Relaxed structures: Zn2SiGeSe6

A uniaxial stress strained Zn2SiGeSe6 along [0001]. Positive strain is tensile. The atoms and the rest of the lattice relaxed, so that the only stress is the imposed one.

Zn2SiGeSe6 (R3), relaxed in optPBE-vdW (VASP):
{"group": "R3", "cell": {"a": 6.492, "c": 19.336}, "sites": [["Ge", "3a", 0, 0, 0.3341], ["Se", "9b", 0.0445, 0.7028, 0.2533], ["Se", "9b", 0.0468, 0.3481, 0.4137], ["Si", "3a", 0, 0, 0.6662], ["Zn", "3a", 0, 0, 0.0788], ["Zn", "3a", 0, 0, 0.92]]}

Zn2SiGeSe6 (R3), relaxed in LDA (CP2K):
{"group": "R3", "cell": {"a": 6.317, "c": 18.318}, "sites": [["Ge", "3a", 0, 0, 0.6648], ["Se", "9b", 0.005, 0.6285, 0.0823], ["Se", "9b", 0.0158, 0.3805, 0.9171], ["Si", "3a", 0, 0, 0.3345], ["Zn", "3a", 0, 0, 0.0812], ["Zn", "3a", 0, 0, 0.9215]]}

Zn2SiGeSe6 (R3), -1.5% uniaxial strain along [0001], relaxed in r2SCAN+D3(BJ) (our DFT code):
{"group": "R3", "cell": {"a": 6.371, "c": 18.404}, "sites": [["Ge", "3a", 0, 0, 0.335], ["Se", "9b", 0.0418, 0.7034, 0.252], ["Se", "9b", 0.0456, 0.3485, 0.4153], ["Si", "3a", 0, 0, 0.6656], ["Zn", "3a", 0, 0, 0.0822], ["Zn", "3a", 0, 0, 0.9151]]}

Zn2SiGeSe6 (R3), -1.5% uniaxial strain along [0001], relaxed in rVV10 (our DFT code):
{"group": "R3", "cell": {"a": 6.515, "c": 18.622}, "sites": [["Ge", "3a", 0, 0, 0.3348], ["Se", "9b", 0.0429, 0.7024, 0.2504], ["Se", "9b", 0.0467, 0.3514, 0.4168], ["Si", "3a", 0, 0, 0.6656], ["Zn", "3a", 0, 0, 0.0829], ["Zn", "3a", 0, 0, 0.915]]}

Zn2SiGeSe6 (R3), -1.5% uniaxial strain along [0001], relaxed in HSE06+D3(BJ) (our DFT code):
{"group": "R3", "cell": {"a": 6.326, "c": 17.676}, "sites": [["Ge", "3a", 0, 0, 0.6628], ["Se", "9b", 0.0017, 0.6257, 0.0822], ["Se", "9b", 0.0191, 0.383, 0.9152], ["Si", "3a", 0, 0, 0.3351], ["Zn", "3a", 0, 0, 0.098], ["Zn", "3a", 0, 0, 0.9119]]}

Zn2SiGeSe6 (R3), -0.75% uniaxial strain along [0001], relaxed in r2SCAN+D3(BJ) (our DFT code):
{"group": "R3", "cell": {"a": 6.367, "c": 18.544}, "sites": [["Ge", "3a", 0, 0, 0.3349], ["Se", "9b", 0.0421, 0.7033, 0.2524], ["Se", "9b", 0.0456, 0.3481, 0.4148], ["Si", "3a", 0, 0, 0.6657], ["Zn", "3a", 0, 0, 0.0815], ["Zn", "3a", 0, 0, 0.9162]]}

Zn2SiGeSe6 (R3), -0.75% uniaxial strain along [0001], relaxed in rVV10 (our DFT code):
{"group": "R3", "cell": {"a": 6.51, "c": 18.764}, "sites": [["Ge", "3a", 0, 0, 0.3346], ["Se", "9b", 0.0432, 0.7023, 0.2508], ["Se", "9b", 0.0468, 0.3508, 0.4164], ["Si", "3a", 0, 0, 0.6658], ["Zn", "3a", 0, 0, 0.0823], ["Zn", "3a", 0, 0, 0.9158]]}

Zn2SiGeSe6 (R3), -0.75% uniaxial strain along [0001], relaxed in HSE06+D3(BJ) (our DFT code):
{"group": "R3", "cell": {"a": 6.321, "c": 17.81}, "sites": [["Ge", "3a", 0, 0, 0.3367], ["Se", "9b", 0.0432, 0.7077, 0.2512], ["Se", "9b", 0.0496, 0.3516, 0.4174], ["Si", "3a", 0, 0, 0.6649], ["Zn", "3a", 0, 0, 0.0878], ["Zn", "3a", 0, 0, 0.9049]]}

Zn2SiGeSe6 (R3), +0.75% uniaxial strain along [0001], relaxed in r2SCAN+D3(BJ) (our DFT code):
{"group": "R3", "cell": {"a": 6.361, "c": 18.825}, "sites": [["Ge", "3a", 0, 0, 0.6655], ["Se", "9b", 0.0062, 0.6303, 0.08], ["Se", "9b", 0.0138, 0.3788, 0.9195], ["Si", "3a", 0, 0, 0.334], ["Zn", "3a", 0, 0, 0.0819], ["Zn", "3a", 0, 0, 0.9199]]}

Zn2SiGeSe6 (R3), +0.75% uniaxial strain along [0001], relaxed in rVV10 (our DFT code):
{"group": "R3", "cell": {"a": 6.501, "c": 19.048}, "sites": [["Ge", "3a", 0, 0, 0.3343], ["Se", "9b", 0.0439, 0.7021, 0.2517], ["Se", "9b", 0.0468, 0.3499, 0.4154], ["Si", "3a", 0, 0, 0.666], ["Zn", "3a", 0, 0, 0.0811], ["Zn", "3a", 0, 0, 0.9173]]}

Zn2SiGeSe6 (R3), +0.75% uniaxial strain along [0001], relaxed in HSE06+D3(BJ) (our DFT code):
{"group": "R3", "cell": {"a": 6.313, "c": 18.079}, "sites": [["Ge", "3a", 0, 0, 0.664], ["Se", "9b", 0.0036, 0.626, 0.0817], ["Se", "9b", 0.0167, 0.3827, 0.917], ["Si", "3a", 0, 0, 0.3347], ["Zn", "3a", 0, 0, 0.0916], ["Zn", "3a", 0, 0, 0.9137]]}

Zn2SiGeSe6 (R3), +1.5% uniaxial strain along [0001], relaxed in r2SCAN+D3(BJ) (our DFT code):
{"group": "R3", "cell": {"a": 6.359, "c": 18.965}, "sites": [["Ge", "3a", 0, 0, 0.6656], ["Se", "9b", 0.0065, 0.6304, 0.0796], ["Se", "9b", 0.0135, 0.3787, 0.92], ["Si", "3a", 0, 0, 0.3339], ["Zn", "3a", 0, 0, 0.081], ["Zn", "3a", 0, 0, 0.9206]]}

Zn2SiGeSe6 (R3), +1.5% uniaxial strain along [0001], relaxed in rVV10 (our DFT code):
{"group": "R3", "cell": {"a": 6.497, "c": 19.189}, "sites": [["Ge", "3a", 0, 0, 0.3342], ["Se", "9b", 0.0442, 0.7021, 0.2521], ["Se", "9b", 0.0468, 0.3495, 0.415], ["Si", "3a", 0, 0, 0.6661], ["Zn", "3a", 0, 0, 0.0805], ["Zn", "3a", 0, 0, 0.918]]}

Zn2SiGeSe6 (R3), +1.5% uniaxial strain along [0001], relaxed in optPBE-vdW (VASP):
{"group": "R3", "cell": {"a": 6.487, "c": 19.628}, "sites": [["Ge", "3a", 0, 0, 0.666], ["Se", "9b", 0.0088, 0.6306, 0.079], ["Se", "9b", 0.0141, 0.3801, 0.9207], ["Si", "3a", 0, 0, 0.3337], ["Zn", "3a", 0, 0, 0.0787], ["Zn", "3a", 0, 0, 0.9225]]}

Zn2SiGeSe6 (R3), +1.5% uniaxial strain along [0001], relaxed in HSE06+D3(BJ) (our DFT code):
{"group": "R3", "cell": {"a": 6.31, "c": 18.214}, "sites": [["Ge", "3a", 0, 0, 0.6643], ["Se", "9b", 0.0041, 0.6261, 0.0813], ["Se", "9b", 0.0161, 0.3826, 0.9175], ["Si", "3a", 0, 0, 0.3346], ["Zn", "3a", 0, 0, 0.0901], ["Zn", "3a", 0, 0, 0.9145]]}

Zn2SiGeSe6 (R3), +1.5% uniaxial strain along [0001], relaxed in LDA (CP2K):
{"group": "R3", "cell": {"a": 6.31, "c": 18.595}, "sites": [["Ge", "3a", 0, 0, 0.3348], ["Se", "9b", 0.0437, 0.7045, 0.252], ["Se", "9b", 0.047, 0.348, 0.4152], ["Si", "3a", 0, 0, 0.6658], ["Zn", "3a", 0, 0, 0.0771], ["Zn", "3a", 0, 0, 0.9207]]}

Zn2SiGeSe6 (R3), +1.5% uniaxial strain along [0001], other dimensions held, relaxed in r2SCAN+D3(BJ) (our DFT code):
{"group": "R3", "cell": {"a": 6.364, "c": 18.965}, "sites": [["Ge", "3a", 0, 0, 0.3344], ["Se", "9b", 0.0427, 0.7029, 0.2538], ["Se", "9b", 0.0453, 0.3468, 0.4133], ["Si", "3a", 0, 0, 0.6661], ["Zn", "3a", 0, 0, 0.0794], ["Zn", "3a", 0, 0, 0.919]]}

Zn2SiGeSe6 (R3), +1.5% uniaxial strain along [0001], other dimensions held, relaxed in rVV10 (our DFT code):
{"group": "R3", "cell": {"a": 6.505, "c": 19.189}, "sites": [["Ge", "3a", 0, 0, 0.6658], ["Se", "9b", 0.0088, 0.6314, 0.0812], ["Se", "9b", 0.0162, 0.38, 0.9184], ["Si", "3a", 0, 0, 0.3339], ["Zn", "3a", 0, 0, 0.082], ["Zn", "3a", 0, 0, 0.9195]]}

Zn2SiGeSe6 (R3), +1.5% uniaxial strain along [0001], other dimensions held, relaxed in HSE06+D3(BJ) (our DFT code):
{"group": "R3", "cell": {"a": 6.317, "c": 18.214}, "sites": [["Ge", "3a", 0, 0, 0.3358], ["Se", "9b", 0.0444, 0.7071, 0.252], ["Se", "9b", 0.0491, 0.3495, 0.4158], ["Si", "3a", 0, 0, 0.6653], ["Zn", "3a", 0, 0, 0.0856], ["Zn", "3a", 0, 0, 0.9099]]}
